Computed properties of WCr2O8 (P-3m1)

WCr2O8 was built from WMo2O8 (P-3m1) by replacing Mo by Cr.

We optimised the atoms and lattice with plane-wave r2SCAN+rVV10 in our DFT code, keeping the symmetry. We then ran the hybrid HSE06 (our DFT code) on the result. For comparison we relaxed it with rVV10 (our DFT code).

Computing times, on virtual CPUs of a shared AMD EPYC server
Method | k-points | One run
r2SCAN+rVV10 (our DFT code) | 7×7×6 | 43 s on 1 CPU
r2SCAN+rVV10 (VASP) | 7×7×6 | not given
rVV10 (our DFT code) | 7×7×6 | 32 s on 1 CPU
TASK (VASP) | 7×7×6 | not given
r2SCAN (our DFT code) | 7×7×6 | 28 s on 1 CPU
HSE06 (our DFT code) | 7×7×6 | 88 s on 6 CPUs
PBEsol+DMFT (w2dynamics) | 8×8×8 | not given
One run is the wall time to compute the 11-atom cell from scratch, at fixed geometry with those k-points, plus any analysis of its bands, orbitals and charges, which differs between methods. DMFT's k-points and times are for primitive cells, which can have fewer atoms, and one run covers its bands and all the iterations of its loop.

A machine-learned potential finds that this structure, once disturbed, distorts and gains at least 6 meV per atom. The properties listed below are for a state with no moment on Cr. HSE06 tends to make a metal's bands too wide and its moments too large, so a GGA is often nearer to measurement. The density of states is a broadened average over interpolated bands, and can be 20% or more from the value at the Fermi level itself.

{"space_group": "P-3m1 (No. 164)", "abc_angstrom": [5.452, 5.452, 5.743], "angles": [90, 90, 120], "sites": [["O", "2d", 0.6667, 0.3333, 0.4258], ["O", "6i", 0.1661, 0.3321, 0.1898], ["Cr", "2d", 0.3333, 0.6667, 0.3005], ["W", "1a", 0, 0, 0]]}

Formation energy (eV/atom): r2SCAN+rVV10 gives −1.942, rVV10 gives −2.019
Volume per atom (Å³): r2SCAN+rVV10 gives 13.44, rVV10 gives 13.99
Bulk modulus (GPa): rVV10 gives 44
Density of states within 0.4 eV of E_F (states/eV per atom): r2SCAN+rVV10 gives 0.31, HSE06 gives 0.23, rVV10 gives 0.34

It has no band gap in r2SCAN+rVV10. It has none in HSE06 either. Dynamical mean-field theory (PBEsol+DMFT in w2dynamics; U = 5.7 eV and J = 0.7 eV on Cr d; a static U of 8 eV on O p) describes the paramagnet at 600 K. Such results depend on U and J, and some true Mott insulators stay metals. The paramagnet is a Fermi liquid. It has a mass enhancement of 1.4 and no large unscreened d moment.